Relaxed structures: CaPdNiP2

The outermost plane of Ca on both faces of a (100) film of CaPdNiP2 was replaced by Sr, Ba or La. The film has 20 atoms in its cell. They relaxed, at the in-plane lattice that an earlier step gave it.

A (100) film of CaPdNiP2, about 8 Å thick, relaxed in PBEsol:
20
Lattice="3.9937 0 0 0 9.4692 0 0 0 18.9906" pbc="T T F"
P 1.997 1.229 6.417
Ca 1.997 4.583 6.55
P 1.997 8.492 6.463
Pd 0 7.325 6.591
Ni 0 2.17 6.821
P 0 5.824 8.338
Ni 1.997 7.108 8.411
P 0 3.576 8.516
Ca 0 0.002 8.568
Pd 1.997 2.303 8.628
Ca 1.997 4.736 10.423
Pd 0 7.037 10.362
P 1.997 8.311 10.474
Ni 0 2.373 10.58
P 1.997 1.089 10.653
Ni 1.997 6.905 12.17
Pd 1.997 2.591 12.4
Ca 0 9.318 12.441
P 0 3.757 12.527
P 0 5.963 12.574

A (100) film of CaPdNiP2, about 8 Å thick, relaxed in r2SCAN:
20
Lattice="3.9937 0 0 0 9.4692 0 0 0 18.9906" pbc="T T F"
P 1.997 1.231 6.388
P 1.997 8.502 6.416
Ca 1.997 4.569 6.496
Pd 0 7.317 6.552
Ni 0 2.179 6.8
P 0 5.821 8.321
Ni 1.997 7.1 8.382
P 0 3.589 8.497
Ca 0 -0.001 8.55
Pd 1.997 2.305 8.631
Ca 1.997 4.734 10.44
Pd 0 7.04 10.359
P 1.997 8.323 10.494
Ni 0 2.365 10.608
P 1.997 1.087 10.669
Ni 1.997 6.914 12.191
Pd 1.997 2.582 12.439
Ca 0 9.303 12.495
P 0 3.767 12.575
P 0 5.965 12.603

A (100) film of CaPdNiP2, about 8 Å thick, with Sr for the outermost Ca, relaxed in PBEsol:
20
Lattice="3.9937 0 0 0 9.4692 0 0 0 19.1583" pbc="T T F"
Sr 1.997 4.602 6.398
P 1.997 1.215 6.492
P 1.997 8.484 6.547
Pd 0 7.333 6.691
Ni 0 2.147 6.895
P 0 5.824 8.436
Ni 1.997 7.116 8.515
P 0 3.581 8.581
Ca 0 0.002 8.673
Pd 1.997 2.306 8.696
Ca 1.997 4.737 10.486
Pd 0 7.041 10.462
Ni 0 2.382 10.644
P 1.997 8.315 10.578
P 1.997 1.089 10.722
Ni 1.997 6.882 12.263
Pd 1.997 2.598 12.467
P 0 3.75 12.611
P 0 5.95 12.666
Sr 0 9.337 12.76

A (100) film of CaPdNiP2, about 8 Å thick, with Sr for the outermost Ca, relaxed in r2SCAN:
20
Lattice="3.9937 0 0 0 9.4692 0 0 0 19.1583" pbc="T T F"
Sr 1.997 4.599 6.333
P 1.997 1.214 6.46
P 1.997 8.491 6.501
Pd 0 7.323 6.657
Ni 0 2.153 6.871
P 0 5.821 8.425
Ni 1.997 7.108 8.493
P 0 3.594 8.559
Pd 1.997 2.31 8.693
Ca 0 9.468 8.657
Ca 1.997 4.733 10.501
Pd 0 7.044 10.466
P 1.997 8.328 10.599
P 1.997 1.087 10.733
Ni 0 2.373 10.665
Ni 1.997 6.888 12.287
Pd 1.997 2.589 12.501
P 0 3.756 12.657
P 0 5.949 12.698
Sr 0 9.333 12.825

A (100) film of CaPdNiP2, about 8 Å thick, with Ba for the outermost Ca, relaxed in PBEsol:
20
Lattice="3.9937 0 0 0 9.4692 0 0 0 19.1583" pbc="T T F"
Ba 1.997 4.608 6.187
P 1.997 1.204 6.494
P 1.997 8.483 6.554
Pd 0 7.352 6.712
Ni 0 2.131 6.894
P 0 5.816 8.444
Ni 1.997 7.112 8.523
P 0 3.588 8.572
Ca 0 0.005 8.69
Pd 1.997 2.312 8.691
Ca 1.997 4.74 10.468
Pd 0 7.047 10.467
Ni 0 2.377 10.635
P 1.997 8.323 10.587
P 1.997 1.081 10.714
Ni 1.997 6.866 12.264
Pd 1.997 2.618 12.446
P 0 3.748 12.604
P 0 5.938 12.664
Ba 0 9.342 12.971

A (100) film of CaPdNiP2, about 8 Å thick, with Ba for the outermost Ca, relaxed in r2SCAN:
20
Lattice="3.9937 0 0 0 9.4692 0 0 0 19.1583" pbc="T T F"
Ba 1.997 4.61 6.105
P 1.997 1.198 6.461
P 1.997 8.487 6.509
Pd 0 7.344 6.681
Ni 0 2.135 6.869
P 0 5.814 8.437
P 0 3.602 8.547
Ni 1.997 7.1 8.503
Ca 0 0.002 8.675
Pd 1.997 2.319 8.684
Ca 1.997 4.737 10.483
Pd 0 7.054 10.474
P 1.997 8.337 10.611
P 1.997 1.079 10.721
Ni 0 2.365 10.655
Ni 1.997 6.869 12.29
Pd 1.997 2.61 12.477
P 0 3.753 12.65
P 0 5.933 12.698
Ba 0 9.344 13.053

A (100) film of CaPdNiP2, about 8 Å thick, with La for the outermost Ca, relaxed in PBEsol:
20
Lattice="3.9937 0 0 0 9.4692 0 0 0 19.1583" pbc="T T F"
P 1.997 1.273 6.499
P 1.997 8.537 6.521
La 1.997 4.484 6.552
Pd 0 7.383 6.647
Ni 0 2.207 6.865
P 0 5.807 8.351
Ni 1.997 7.087 8.436
P 0 3.553 8.606
Ca 0 0.014 8.67
Pd 1.997 2.267 8.789
Pd 0 7.002 10.369
Ca 1.997 4.749 10.489
P 1.997 8.288 10.552
Ni 0 2.352 10.722
P 1.997 1.072 10.807
Ni 1.997 6.941 12.293
Pd 1.997 2.649 12.512
P 0 3.802 12.637
La 0 9.219 12.607
P 0 6.007 12.66

A (100) film of CaPdNiP2, about 8 Å thick, with La for the outermost Ca, relaxed in r2SCAN:
20
Lattice="3.9937 0 0 0 9.4692 0 0 0 19.1583" pbc="T T F"
P 1.997 1.267 6.47
La 1.997 4.468 6.477
P 1.997 8.543 6.474
Pd 0 7.376 6.603
Ni 0 2.222 6.824
P 0 5.806 8.332
Ni 1.997 7.067 8.396
Ca 0 0.016 8.649
P 0 3.565 8.574
Pd 1.997 2.28 8.802
Pd 0 7.015 10.356
Ca 1.997 4.751 10.509
P 1.997 8.3 10.585
P 1.997 1.071 10.826
Ni 0 2.332 10.762
Ni 1.997 6.957 12.334
Pd 1.997 2.642 12.555
P 0 3.809 12.684
P 0 6.002 12.689
La 0 9.203 12.682
